Relaxed structures: WRh3

The amount of Re in WRh3 was varied, by putting it in place of one W atom in cells of 24 and 16 atoms. In each cell the atoms and the lattice relaxed.

WRh3 (P63/mmc), relaxed in r2SCAN+SOC:
{"group": "P6_3/mmc", "cell": {"a": 5.466, "c": 4.343}, "sites": [["Rh", "6h", 0.167, 0.3339, 0.25], ["W", "2d", "1/3", "2/3", 0.75]]}

Re substituting for W in WRh3 (P63/mmc), 16.7% Re, relaxed in r2SCAN:
{"group": "R32", "cell": {"a": 9.459, "c": 13.017}, "sites": [["Re", "3b", 0, 0, 0.5], ["Rh", "9d", 0, 0.8334, 0], ["Rh", "9e", 0, 0.4996, 0.5], ["Rh", "18f", 0.0001, 0.8349, 0.6664], ["Rh", "18f", 0.0008, 0.5004, 0.1665], ["W", "6c", 0, 0, 0.166], ["W", "9d", 0, 0.3329, 0]]}

Re substituting for W in WRh3 (P63/mmc), 16.7% Re, relaxed in PBEsol:
{"group": "R32", "cell": {"a": 9.413, "c": 12.973}, "sites": [["Re", "3a", 0, 0, 0], ["Rh", "9d", 0, 0.4999, 0], ["Rh", "9e", 0, 0.8332, 0.5], ["Rh", "18f", 0, 0.8346, 0.1664], ["Rh", "18f", 0.0009, 0.5006, 0.6665], ["W", "6c", 0, 0, 0.334], ["W", "9e", 0, 0.3329, 0.5]]}

Re substituting for W in WRh3 (P63/mmc), 16.7% Re, relaxed in r2SCAN+SOC:
{"group": "R32", "cell": {"a": 9.46, "c": 13.021}, "sites": [["Re", "3b", 0, 0, 0.5], ["Rh", "9d", 0, 0.8335, 0], ["Rh", "9e", 0, 0.4996, 0.5], ["Rh", "18f", 0.0001, 0.8349, 0.6664], ["Rh", "18f", 0.0007, 0.5003, 0.1665], ["W", "6c", 0, 0, 0.166], ["W", "9d", 0, 0.3329, 0]]}

Re substituting for W in WRh3 (P63/mmc), 16.7% Re, relaxed in HSE06:
{"group": "R32", "cell": {"a": 9.421, "c": 12.914}, "sites": [["Re", "3b", 0, 0, 0.5], ["Rh", "9d", 0, 0.8334, 0], ["Rh", "9e", 0, 0.4995, 0.5], ["Rh", "18f", 0, 0.8351, 0.6663], ["Rh", "18f", 0.0009, 0.5005, 0.1665], ["W", "6c", 0, 0, 0.166], ["W", "9d", 0, 0.3329, 0]]}

Re substituting for W in WRh3 (P63/mmc), 25% Re, relaxed in r2SCAN:
{"group": "P-6m2", "cell": {"a": 5.457, "c": 8.678}, "sites": [["Re", "1a", 0, 0, 0], ["Rh", "3j", 0.5003, 0.0006, 0], ["Rh", "3k", 0.0002, 0.5001, 0.5], ["Rh", "6n", 0.3306, 0.1653, 0.2496], ["W", "1b", 0, 0, 0.5], ["W", "2h", "1/3", "2/3", 0.25]]}

Re substituting for W in WRh3 (P63/mmc), 25% Re, relaxed in PBEsol:
{"group": "P-6m2", "cell": {"a": 5.431, "c": 8.648}, "sites": [["Re", "1a", 0, 0, 0], ["Rh", "3j", 0.5004, 0.0009, 0], ["Rh", "3k", 0.5001, 0.0002, 0.5], ["Rh", "6n", 0.3312, 0.1656, 0.2495], ["W", "1b", 0, 0, 0.5], ["W", "2h", "1/3", "2/3", 0.25]]}

Re substituting for W in WRh3 (P63/mmc), 25% Re, relaxed in r2SCAN+SOC:
{"group": "P-6m2", "cell": {"a": 5.458, "c": 8.68}, "sites": [["Re", "1a", 0, 0, 0], ["Rh", "3j", 0.5002, 0.0003, 0], ["Rh", "3k", 0.0003, 0.5001, 0.5], ["Rh", "6n", 0.3306, 0.1653, 0.2496], ["W", "1b", 0, 0, 0.5], ["W", "2h", "1/3", "2/3", 0.2501]]}

Re substituting for W in WRh3 (P63/mmc), 25% Re, relaxed in HSE06:
{"group": "P-6m2", "cell": {"a": 5.433, "c": 8.616}, "sites": [["Re", "1a", 0, 0, 0], ["Rh", "3j", 0.5004, 0.0008, 0], ["Rh", "3k", 0.0003, 0.5001, 0.5], ["Rh", "6n", 0.3302, 0.1651, 0.2496], ["W", "1b", 0, 0, 0.5], ["W", "2h", "1/3", "2/3", 0.25]]}
